Relaxed structures: K2MnSe2

In K2MnSe2, every Mn atom was replaced by Cr, Fe or Zn. Each began in the structure of K2MnSe2, and the atoms and the lattice relaxed within its symmetry.

K2MnSe2 (Ibam), spin-polarized, not the ground state, relaxed in r2SCAN:
{"group": "Ibam", "cell": {"a": 7.087, "b": 13.236, "c": 6.524}, "sites": [["K", "8j", 0.1655, 0.3542, 0.5], ["Mn", "4a", 0, 0, 0.25], ["Se", "8j", 0.1975, 0.1055, 0.5]]}

K2MnSe2 (Ibam), spin-polarized, not the ground state, relaxed in HSE06:
{"group": "Ibam", "cell": {"a": 7.175, "b": 13.223, "c": 6.574}, "sites": [["K", "8j", 0.1623, 0.3544, 0.5], ["Mn", "4a", 0, 0, 0.25], ["Se", "8j", 0.198, 0.1052, 0.5]]}

K2CrSe2 (Ibam), spin-polarized, not the ground state, relaxed in PBEsol:
{"group": "Ibam", "cell": {"a": 6.816, "b": 13.388, "c": 6.421}, "sites": [["Cr", "4a", 0, 0, 0.25], ["K", "8j", 0.1657, 0.3543, 0.5], ["Se", "8j", 0.1809, 0.1084, 0.5]]}

K2CrSe2 (Ibam), spin-polarized, not the ground state, relaxed in HSE06 (doubtful: it relaxed to a cell whose proportions differ from the given one's by over 8%):
{"group": "Ibam", "cell": {"a": 6.608, "b": 13.908, "c": 6.864}, "sites": [["Cr", "4a", 0, 0, 0.25], ["K", "8j", 0.1608, 0.3509, 0.5], ["Se", "8j", 0.1599, 0.1133, 0.5]]}

K2FeSe2 (Ibam), spin-polarized, relaxed in PBEsol:
{"group": "Ibam", "cell": {"a": 6.987, "b": 13.118, "c": 6.11}, "sites": [["Fe", "4a", 0, 0, 0.25], ["K", "8j", 0.1694, 0.3546, 0.5], ["Se", "8j", 0.1908, 0.1031, 0.5]]}

K2FeSe2 (Ibam), spin-polarized, relaxed in HSE06:
{"group": "Ibam", "cell": {"a": 7.131, "b": 13.251, "c": 6.229}, "sites": [["Fe", "4a", 0, 0, 0.25], ["K", "8j", 0.1663, 0.3546, 0.5], ["Se", "8j", 0.1921, 0.1035, 0.5]]}

K2ZnSe2 (Ibam), relaxed in r2SCAN:
{"group": "Ibam", "cell": {"a": 6.915, "b": 13.187, "c": 6.45}, "sites": [["K", "8j", 0.1745, 0.3562, 0.5], ["Se", "8j", 0.191, 0.1042, 0.5], ["Zn", "4a", 0, 0, 0.25]]}

K2ZnSe2 (Ibam), relaxed in PBEsol:
{"group": "Ibam", "cell": {"a": 6.859, "b": 13.062, "c": 6.41}, "sites": [["K", "8j", 0.1749, 0.3567, 0.5], ["Se", "8j", 0.1913, 0.1048, 0.5], ["Zn", "4a", 0, 0, 0.25]]}

K2ZnSe2 (Ibam), held on the lattice of K2MnSe2, relaxed in r2SCAN:
{"group": "Ibam", "cell": {"a": 7.087, "b": 13.236, "c": 6.524}, "sites": [["K", "8j", 0.1749, 0.3569, 0.5], ["Se", "8j", 0.1881, 0.103, 0.5], ["Zn", "4a", 0, 0, 0.25]]}

K2ZnSe2 (Ibam), held on the lattice of K2MnSe2, relaxed in PBEsol:
{"group": "Ibam", "cell": {"a": 7.001, "b": 13.114, "c": 6.426}, "sites": [["K", "8j", 0.1748, 0.3573, 0.5], ["Se", "8j", 0.1896, 0.104, 0.5], ["Zn", "4a", 0, 0, 0.25]]}

K2ZnSe2 (Ibam), held on the lattice of K2MnSe2, relaxed in HSE06:
{"group": "Ibam", "cell": {"a": 7.175, "b": 13.222, "c": 6.575}, "sites": [["K", "8j", 0.173, 0.3569, 0.5], ["Se", "8j", 0.1876, 0.1026, 0.5], ["Zn", "4a", 0, 0, 0.25]]}
